Zn5S2Te3 (I-4m2)

The starting structure is that of ZnTe (F-43m), with 2/5 of the Te replaced by S in one ordered arrangement.

How was it computed?
Our DFT code relaxed the cell in r2SCAN, with our DFT code's soft PAW datasets, plane waves to 500 eV, Gaussian smearing of 0.02 eV. That geometry also served for the hybrid HSE06 (our DFT code).

Computing times, on virtual CPUs of a shared AMD EPYC server
Method | k-points | One run
r2SCAN (our DFT code) | 6×6×6 | 66 s on 1 CPU
LAK (VASP) | 6×6×6 | not given
TASK (VASP) | 6×6×6 | not given
HSE06 (our DFT code) | 3×3×3 | 77 s on 1 CPU
HISS (our DFT code) | 3×3×3 | 94 s on 1 CPU
One run is the wall time to compute the 10-atom cell from scratch, at fixed geometry with those k-points, plus any analysis of its bands, orbitals and charges, which differs between methods.

Spin-orbit coupling is left out of the properties listed below, though the crystal holds Te. The formation energy's elemental references include the S8 molecule. For the thermal conductivity, force constants were fitted to randomly displaced supercells, with k-meshes of their own, for the phonons' Boltzmann equation with three-phonon, four-phonon and isotope scattering. The crystal is perfect, ordered and at its 0 K volume, and conduction and scattering by electrons are left out. With r2SCAN or PBEsol, half of about 90 measured crystals came within a fifth and nine in ten within a factor of 2, not counting the softest and most anharmonic, for which no value is given. A random alloy can conduct several times less than an ordered one, and tens of times less if its masses differ widely. A learned potential lacks long-range dipole forces, and is typically 10 to 25% from DFT.

Where are the atoms?
The crystal is tetragonal, I-4m2 (No. 119), with a = 4.144 Å, c = 28.760 Å. Its sites are S 4f (1/2, 0, 0.0416); Zn 2b (0, 0, 1/2), 4e (0, 0, 0.0840), 4e (0, 0, 0.3054); Te 4f (0, 1/2, 0.1394), 2d (1/2, 0, 1/4).

What is known of its stability?
At 0 K, r2SCAN finds no imaginary vibration at the zone centre.

What does the calculation predict?
Method | Band gap (eV) | Formation energy (eV/atom) | Volume per atom (Å³) | Mean lattice thermal conductivity at 300 K (W/(m K))
r2SCAN | 1.66 | −0.686 | 24.70 | 8.77
HSE06 | 2.16 | n/a | n/a | n/a

In r2SCAN the gap is direct; the valence edge is mainly Te p; the conduction edge is mainly Zn s. Local-orbital WC in the program SIESTA disagrees on the formation energy, giving −0.481 eV/atom.